Relaxed structures: Mo3ReS6Se2

One point defect at a time was put into Mo3ReS6Se2: S vacancy (next to 2 Mo and 1 Re); Mo vacancy (next to 2 S and 4 Se). The perfect cell has 24 atoms. Its lattice was held, and the atoms relaxed.

A neutral S vacancy (next to 2 Mo and 1 Re) in Mo3ReS6Se2 (Pmm2), 24-atom cell, relaxed in r2SCAN+D3(BJ) (VASP):
23
Lattice="6.4287 0 0 3.2143 0 -5.5627 0 12.457 0" pbc="T T T"
Mo 4.838 0.006 -4.673
Mo 8.019 0.006 -4.673
Se 4.827 4.534 -4.614
Se 8.031 4.534 -4.614
Se 4.82 7.895 -4.617
Se 8.037 7.895 -4.617
S 3.214 1.536 -3.742
Mo 3.214 6.212 -3.656
Mo 6.429 6.219 -3.654
S 3.214 10.961 -3.732
S 6.429 10.979 -3.691
Re 3.214 0.034 -1.893
S 3.214 4.665 -1.83
S 6.429 4.669 -1.83
S 3.214 7.758 -1.831
S 6.429 7.764 -1.827
Re 6.429 12.398 -1.818
S 1.6 1.519 -0.99
S 4.828 1.519 -0.99
Mo 1.608 6.213 -0.935
Mo 4.821 6.213 -0.935
S 1.63 10.95 -0.946
S 4.799 10.95 -0.946

A neutral S vacancy (next to 2 Mo and 1 Re) in Mo3ReS6Se2 (Pmm2), 24-atom cell, relaxed in rev-vdW-DF2 (VASP):
23
Lattice="6.4037 0 0 3.2019 0 -5.552 0 12.4791 0" pbc="T T T"
Mo 4.821 0.006 -4.658
Mo 7.987 0.006 -4.658
Se 4.808 4.523 -4.606
Se 8 4.523 -4.606
Se 4.802 7.932 -4.609
Se 8.006 7.932 -4.609
S 3.202 1.554 -3.731
S 3.202 10.964 -3.728
S 6.404 10.975 -3.688
Mo 3.202 6.225 -3.65
Mo 6.404 6.232 -3.648
Re 3.202 0.028 -1.89
S 3.202 4.661 -1.827
S 6.404 4.664 -1.828
S 3.202 7.788 -1.828
S 6.404 7.794 -1.824
Re 6.404 12.429 -1.828
S 1.597 1.539 -0.985
S 4.807 1.539 -0.985
Mo 1.601 6.225 -0.933
Mo 4.802 6.225 -0.933
S 1.619 10.953 -0.941
S 4.784 10.953 -0.941

A neutral Mo vacancy (next to 2 S and 4 Se) in Mo3ReS6Se2 (Pmm2), 24-atom cell, relaxed in r2SCAN+D3(BJ) (VASP):
{"group": "Amm2", "cell": {"a": 12.457, "b": 6.429, "c": 11.125}, "sites": [["Mo", "2b", 0.5, 0, 0.1658], ["Mo", "4d", 0, 0.2494, 0.0886], ["Mo", "4e", 0.5, 0.2497, 0.4088], ["Re", "2a", 0, 0, 0.3299], ["Re", "2a", 0, 0, 0.8309], ["S", "4c", 0.1239, 0, 0.6689], ["S", "4c", 0.1247, 0, 0.1682], ["S", "4c", 0.3756, 0, 0.8388], ["S", "4c", 0.3759, 0, 0.3284], ["S", "8f", 0.1198, 0.2496, 0.4161], ["Se", "8f", 0.3705, 0.2314, 0.5842]]}

A neutral Mo vacancy (next to 2 S and 4 Se) in Mo3ReS6Se2 (Pmm2), 24-atom cell, relaxed in rev-vdW-DF2 (VASP):
{"group": "Amm2", "cell": {"a": 12.479, "b": 6.404, "c": 11.104}, "sites": [["Mo", "2b", 0.5, 0, 0.8326], ["Mo", "4d", 0, 0.2492, 0.9101], ["Mo", "4e", 0.5, 0.249, 0.5916], ["Re", "2a", 0, 0, 0.1704], ["Re", "2a", 0, 0, 0.6715], ["S", "4c", 0.1261, 0, 0.3314], ["S", "4c", 0.1273, 0, 0.8322], ["S", "4c", 0.3741, 0, 0.6709], ["S", "4c", 0.375, 0, 0.164], ["S", "8f", 0.1215, 0.2497, 0.5832], ["Se", "8f", 0.369, 0.2316, 0.4153]]}
